CuInCr4S8 (F-43m)

This crystal was modelled from CuGaCr4S8 (F-43m) by replacing Ga by In.

The geometry is from PBE (Quantum ESPRESSO, 50 Ry cutoff) under symmetry constraints. Single-point runs followed with rSCAN (GPAW). Values from the machine-learned potential MACE-MPA-0 follow a separate relaxation.

Computing times, on virtual CPUs of a shared server
Method | k-points | One run
PBE (Quantum ESPRESSO) | 6×6×6 | 5 min on 8 CPUs
rSCAN (GPAW) | 6×6×6 | not given
HSE06 (VASP) | 3×3×3 | not given
MACE-MPA-0 | n/a | under 1 s on 1 CPU
One run is the wall time to compute the 14-atom cell from scratch, at fixed geometry with those k-points, plus any analysis of its bands, orbitals and charges, which differs between methods.

The formation energy's elemental references include the S8 molecule. The spins were started parallel, and another order may lie lower.

data_CuInCr4S8
_symmetry_space_group_name_H-M 'F-43m'
_symmetry_Int_Tables_number 216
_cell_length_a 10.123
_cell_length_b 10.123
_cell_length_c 10.123
_cell_angle_alpha 90
_cell_angle_beta 90
_cell_angle_gamma 90
loop_
_atom_site_label
_atom_site_fract_x
_atom_site_fract_y
_atom_site_fract_z
S1 0.1157 0.1157 0.1157
S2 0.1404 0.1404 0.6404
Cr1 0.1208 0.1208 0.8792
Cu1 0.25 0.25 0.25
In1 0 0 0.5

Method | Band gap (eV) | Formation energy (eV/atom) | Spin moment per atom (μB) | Volume per atom (Å³)
PBE | 0.00 | −0.688 | 0.86 | 18.53
MACE-MPA-0 | n/a | −0.660 | n/a | 18.61
rSCAN | 0.36 | n/a | 0.86 | n/a

It has no band gap in PBE, and the states at the Fermi level are mainly Cr d and S p.

The measured lattice constant a is 10.0597 Å (Okamoto et al., 2018), while PBE gives 10.123 Å. The measured volume per atom is 18.18 Å³ at 300 K (Okamoto et al., 2018), while PBE gives 18.53 Å³. The measured ordered moment of Cr is 2.54 μB at 2 K (Gao et al., 2021; it includes the orbital moment), while PBE gives 2.71 μB.

At 0 K, MACE-MPA-0 finds no imaginary vibration at the zone centre.